Relaxed structures: Si7C2Ge5

One point defect at a time was put into Si7C2Ge5: C vacancy; C-on-Ge antisite (site 3 of 3). The perfect cell has 56 atoms. Its lattice was held, and the atoms relaxed.

Si7C2Ge5 (C2), relaxed in HSE06:
{"group": "C2", "cell": {"a": 11.543, "b": 5.214, "c": 8.165, "beta": 98.87}, "sites": [["C", "4c", 0.0656, 0.1766, 0.2019], ["Ge", "2b", 0, 0.6762, 0.5], ["Ge", "4c", 0.1415, 0.6769, 0.9416], ["Ge", "4c", 0.2123, 0.1787, 0.641], ["Si", "2a", 0, 0.3649, 0], ["Si", "4c", 0.0546, 0.9583, 0.7325], ["Si", "4c", 0.1338, 0.3885, 0.3894], ["Si", "4c", 0.1968, 0.9755, 0.1585]]}

Si7C2Ge5 (C2), relaxed in PBEsol:
{"group": "C2", "cell": {"a": 11.525, "b": 5.21, "c": 8.155, "beta": 98.94}, "sites": [["C", "4c", 0.0651, 0.1768, 0.2015], ["Ge", "2b", 0, 0.6761, 0.5], ["Ge", "4c", 0.1416, 0.6764, 0.9429], ["Ge", "4c", 0.2121, 0.1787, 0.6407], ["Si", "2a", 0, 0.3642, 0], ["Si", "4c", 0.0548, 0.9578, 0.7331], ["Si", "4c", 0.1335, 0.3884, 0.3888], ["Si", "4c", 0.1971, 0.9768, 0.1592]]}

A neutral C vacancy in Si7C2Ge5 (C2), 56-atom cell, relaxed in HSE06:
55
Lattice="-1.2068 5.2144 8.0757 -1.2068 -5.2144 8.0757 11.5432 0 -0.0749" pbc="T T T"
Si 2.108 -0.054 1.138
C 0.524 0.939 1.593
Si 10.621 -0.22 2.103
Ge 2.851 -1.683 2.702
Ge 8.667 0.871 2.907
Si 6.798 -0.612 3.127
Ge -0.579 -1.698 4.044
Ge 5.062 0.801 4.051
Si 3.234 -0.78 4.846
Si 9.264 -3.19 4.874
Si 9.258 2.028 4.88
Ge 1.636 0.953 5.101
Ge 7.439 -1.678 5.161
Si -0.274 -0.188 5.901
Si 5.484 2.338 5.881
Si 5.486 -2.581 6.218
C 9.822 0.946 6.386
C 4.054 3.521 6.413
Si 2.455 -2.539 6.49
Si 8.265 -0.104 6.734
Si 2.521 2.428 6.769
Ge 0.471 -1.689 7.548
Ge 0.519 3.521 7.539
Ge 6.303 -4.292 7.625
Ge 6.29 0.931 7.597
Si 10.317 -3.313 7.976
Si 4.558 4.529 8.026
Si 4.784 -0.876 8.107
Si -1.195 1.911 8.067
Ge 2.905 -4.14 8.368
Ge 8.613 -1.692 8.473
Ge 2.96 0.8 8.475
Ge 8.653 3.532 8.513
Si 0.902 -0.152 9.299
Si 6.65 2.508 9.323
Si 6.688 -2.766 9.421
C -0.685 0.897 9.653
C 5.056 3.529 9.662
C 5.141 -1.711 9.824
Si 9.376 -0.212 10.129
Si 3.619 -2.847 10.222
Si 3.626 2.343 10.202
Ge 7.454 0.944 10.926
Ge 1.711 -1.651 10.952
Si -0.138 2.004 11.142
Si -0.134 -3.146 11.169
Si 5.641 -0.538 11.286
Ge 9.702 -1.688 11.993
Ge 3.951 1.059 12.241
Si 2.297 -0.556 12.995
Ge 6.224 -1.702 13.249
Ge 0.439 0.919 13.185
Si -1.48 -0.237 13.938
C 8.61 0.899 14.443
Si 7.048 -0.145 14.841

A neutral C vacancy in Si7C2Ge5 (C2), 56-atom cell, relaxed in PBEsol:
55
Lattice="-1.21 5.2104 8.0652 -1.21 -5.2104 8.0652 11.5244 0 -0.0822" pbc="T T T"
Si 2.106 -0.058 1.149
C 0.519 0.934 1.59
Si 10.604 -0.225 2.091
Ge 2.855 -1.688 2.711
Ge 8.651 0.87 2.891
Si 6.78 -0.611 3.108
Ge -0.587 -1.699 4.047
Ge 5.058 0.815 4.032
Si 9.229 -3.185 4.871
Si 3.288 -0.796 4.855
Si 9.248 2.022 4.87
Ge 7.372 -1.69 5.149
Ge 1.657 0.938 5.085
Si -0.258 -0.198 5.901
Si 5.478 2.335 5.874
Si 5.345 -2.522 6.204
C 9.813 0.937 6.372
C 4.051 3.52 6.4
Si 2.505 -2.542 6.498
Si 8.237 -0.102 6.705
Si 2.516 2.432 6.747
Ge 0.515 3.511 7.536
Ge 6.251 -4.258 7.578
Ge 0.493 -1.702 7.552
Ge 6.267 0.926 7.596
Si 10.3 -3.315 7.96
Si 4.545 4.519 8.01
Si 4.746 -0.877 8.091
Si -1.203 1.908 8.055
Ge 2.89 -4.159 8.361
Ge 8.594 -1.692 8.441
Ge 2.949 0.804 8.449
Ge 8.625 3.535 8.483
Si 0.898 -0.139 9.291
Si 6.636 2.514 9.313
Si 6.666 -2.756 9.394
C -0.696 0.901 9.64
C 5.037 3.528 9.639
C 5.12 -1.705 9.804
Si 9.356 -0.216 10.104
Si 3.608 -2.843 10.196
Si 3.618 2.33 10.179
Ge 1.706 -1.646 10.936
Ge 7.436 0.939 10.91
Si -0.131 -3.15 11.146
Si -0.147 1.998 11.136
Si 5.62 -0.542 11.259
Ge 9.689 -1.691 11.973
Ge 3.96 1.058 12.223
Si 2.299 -0.557 12.975
Ge 6.211 -1.701 13.223
Ge 0.443 0.921 13.182
Si -1.487 -0.233 13.928
C 8.586 0.903 14.421
Si 7.008 -0.123 14.807

A neutral C vacancy in Si7C2Ge5 (C2), 56-atom cell, relaxed in r2SCAN:
55
Lattice="-1.2045 5.2149 8.0829 -1.2045 -5.2149 8.0829 11.553 0 -0.0702" pbc="T T T"
Si 2.109 -0.069 1.143
C 0.526 0.936 1.599
Si 10.624 -0.222 2.113
Ge 2.854 -1.686 2.713
Ge 8.674 0.876 2.908
Si 6.809 -0.606 3.14
Ge -0.585 -1.698 4.047
Ge 5.073 0.809 4.051
Si 3.251 -0.772 4.845
Si 9.264 -3.186 4.876
Si 9.267 2.031 4.881
Ge 1.644 0.952 5.11
Ge 7.434 -1.679 5.172
Si -0.265 -0.194 5.901
Si 5.498 2.338 5.884
Si 5.458 -2.577 6.21
C 9.832 0.942 6.393
C 4.059 3.52 6.416
Si 2.483 -2.552 6.509
Si 8.27 -0.113 6.75
Si 2.522 2.425 6.78
Ge 0.486 -1.689 7.549
Ge 0.52 3.521 7.541
Ge 6.301 -4.283 7.616
Ge 6.299 0.935 7.601
Si 10.335 -3.306 7.989
Si 4.565 4.535 8.036
Si 4.786 -0.859 8.123
Si -1.195 1.917 8.073
Ge 2.904 -4.154 8.395
Ge 8.63 -1.69 8.493
Ge 2.963 0.812 8.494
Ge 8.661 3.536 8.528
Si 0.911 -0.156 9.305
Si 6.664 2.502 9.331
Si 6.7 -2.773 9.419
C -0.681 0.898 9.665
C 5.069 3.529 9.678
C 5.153 -1.712 9.835
Si 3.624 -2.848 10.234
Si 9.386 -0.215 10.151
Si 3.63 2.343 10.22
Ge 7.464 0.942 10.939
Ge 1.715 -1.653 10.959
Si -0.125 -3.146 11.189
Si -0.135 2.007 11.163
Si 5.656 -0.541 11.304
Ge 9.721 -1.689 12.013
Ge 3.966 1.045 12.242
Si 2.304 -0.556 12.995
Ge 0.451 0.921 13.202
Ge 6.239 -1.7 13.266
Si -1.47 -0.234 13.949
C 8.621 0.902 14.459
Si 7.053 -0.146 14.862

A neutral C-on-Ge antisite (site 3 of 3) in Si7C2Ge5 (C2), 56-atom cell, relaxed in HSE06:
{"group": "C2", "cell": {"a": 16.331, "b": 10.429, "c": 11.543, "beta": 98.87}, "sites": [["C", "2b", 0, 0.1621, 0.5], ["C", "4c", 0.1436, 0.9217, 0.4359], ["C", "4c", 0.1455, 0.4028, 0.4387], ["C", "4c", 0.147, 0.6614, 0.9296], ["C", "4c", 0.1493, 0.162, 0.9378], ["Ge", "2a", 0, 0.413, 0], ["Ge", "2a", 0, 0.91, 0], ["Ge", "2b", 0, 0.6618, 0.5], ["Ge", "4c", 0.068, 0.1608, 0.2165], ["Ge", "4c", 0.07, 0.9175, 0.709], ["Ge", "4c", 0.0703, 0.404, 0.7089], ["Ge", "4c", 0.0735, 0.6602, 0.2158], ["Ge", "4c", 0.2197, 0.1611, 0.6381], ["Ge", "4c", 0.2199, 0.9104, 0.141], ["Ge", "4c", 0.2206, 0.4128, 0.1422], ["Ge", "4c", 0.2208, 0.662, 0.6399], ["Si", "4c", 0.0474, 0.2843, 0.3858], ["Si", "4c", 0.0524, 0.5531, 0.8616], ["Si", "4c", 0.0545, 0.8085, 0.3666], ["Si", "4c", 0.0558, 0.0549, 0.8684], ["Si", "4c", 0.1006, 0.0441, 0.5473], ["Si", "4c", 0.1156, 0.2725, 0.058], ["Si", "4c", 0.1157, 0.7685, 0.0533], ["Si", "4c", 0.1161, 0.5194, 0.5556], ["Si", "4c", 0.1696, 0.0139, 0.3026], ["Si", "4c", 0.1703, 0.7652, 0.7996], ["Si", "4c", 0.1707, 0.5052, 0.3086], ["Si", "4c", 0.1723, 0.2607, 0.8049], ["Si", "4c", 0.2467, 0.8219, 0.4991], ["Si", "4c", 0.2491, 0.568, 0.9976]]}

A neutral C-on-Ge antisite (site 3 of 3) in Si7C2Ge5 (C2), 56-atom cell, relaxed in PBEsol:
{"group": "C2", "cell": {"a": 16.311, "b": 10.421, "c": 11.525, "beta": 98.94}, "sites": [["C", "2b", 0, 0.1621, 0.5], ["C", "4c", 0.1437, 0.9221, 0.4366], ["C", "4c", 0.1454, 0.4021, 0.4392], ["C", "4c", 0.147, 0.6612, 0.9296], ["C", "4c", 0.1495, 0.162, 0.9385], ["Ge", "2a", 0, 0.4132, 0], ["Ge", "2a", 0, 0.9099, 0], ["Ge", "2b", 0, 0.6618, 0.5], ["Ge", "4c", 0.0678, 0.1611, 0.2165], ["Ge", "4c", 0.0699, 0.4035, 0.7087], ["Ge", "4c", 0.0701, 0.9178, 0.7087], ["Ge", "4c", 0.0736, 0.6603, 0.216], ["Ge", "4c", 0.2204, 0.161, 0.638], ["Ge", "4c", 0.2205, 0.9105, 0.141], ["Ge", "4c", 0.2212, 0.4133, 0.1424], ["Ge", "4c", 0.2214, 0.6622, 0.6399], ["Si", "4c", 0.0478, 0.2838, 0.3869], ["Si", "4c", 0.0525, 0.5532, 0.8615], ["Si", "4c", 0.0547, 0.8088, 0.367], ["Si", "4c", 0.0561, 0.0551, 0.8688], ["Si", "4c", 0.1007, 0.0448, 0.547], ["Si", "4c", 0.1159, 0.2729, 0.0583], ["Si", "4c", 0.116, 0.7684, 0.0533], ["Si", "4c", 0.1163, 0.5194, 0.5558], ["Si", "4c", 0.1692, 0.0133, 0.3023], ["Si", "4c", 0.1699, 0.7647, 0.7992], ["Si", "4c", 0.1703, 0.5041, 0.3088], ["Si", "4c", 0.172, 0.2598, 0.8047], ["Si", "4c", 0.2465, 0.8227, 0.499], ["Si", "4c", 0.249, 0.5684, 0.9974]]}

A neutral C-on-Ge antisite (site 3 of 3) in Si7C2Ge5 (C2), 56-atom cell, relaxed in r2SCAN:
{"group": "C2", "cell": {"a": 16.344, "b": 10.43, "c": 11.553, "beta": 98.82}, "sites": [["C", "2b", 0, 0.162, 0.5], ["C", "4c", 0.1435, 0.9214, 0.4355], ["C", "4c", 0.1455, 0.4034, 0.4384], ["C", "4c", 0.1468, 0.6614, 0.9296], ["C", "4c", 0.149, 0.162, 0.9374], ["Ge", "2a", 0, 0.4129, 0], ["Ge", "2a", 0, 0.9101, 0], ["Ge", "2b", 0, 0.6619, 0.5], ["Ge", "4c", 0.0683, 0.1607, 0.2165], ["Ge", "4c", 0.07, 0.9172, 0.7092], ["Ge", "4c", 0.0704, 0.4042, 0.709], ["Ge", "4c", 0.0734, 0.6602, 0.2157], ["Ge", "4c", 0.2193, 0.1611, 0.6381], ["Ge", "4c", 0.2196, 0.9104, 0.1408], ["Ge", "4c", 0.2203, 0.4125, 0.1421], ["Ge", "4c", 0.2204, 0.6618, 0.64], ["Si", "4c", 0.047, 0.2844, 0.3849], ["Si", "4c", 0.052, 0.5527, 0.8615], ["Si", "4c", 0.054, 0.808, 0.3663], ["Si", "4c", 0.0552, 0.0546, 0.8679], ["Si", "4c", 0.1008, 0.0437, 0.5478], ["Si", "4c", 0.1153, 0.2727, 0.0581], ["Si", "4c", 0.1154, 0.7688, 0.0536], ["Si", "4c", 0.1158, 0.5197, 0.5558], ["Si", "4c", 0.1699, 0.0144, 0.3024], ["Si", "4c", 0.1705, 0.7656, 0.7995], ["Si", "4c", 0.171, 0.5061, 0.3082], ["Si", "4c", 0.1725, 0.2615, 0.8046], ["Si", "4c", 0.2469, 0.821, 0.4992], ["Si", "4c", 0.2491, 0.5672, 0.9978]]}
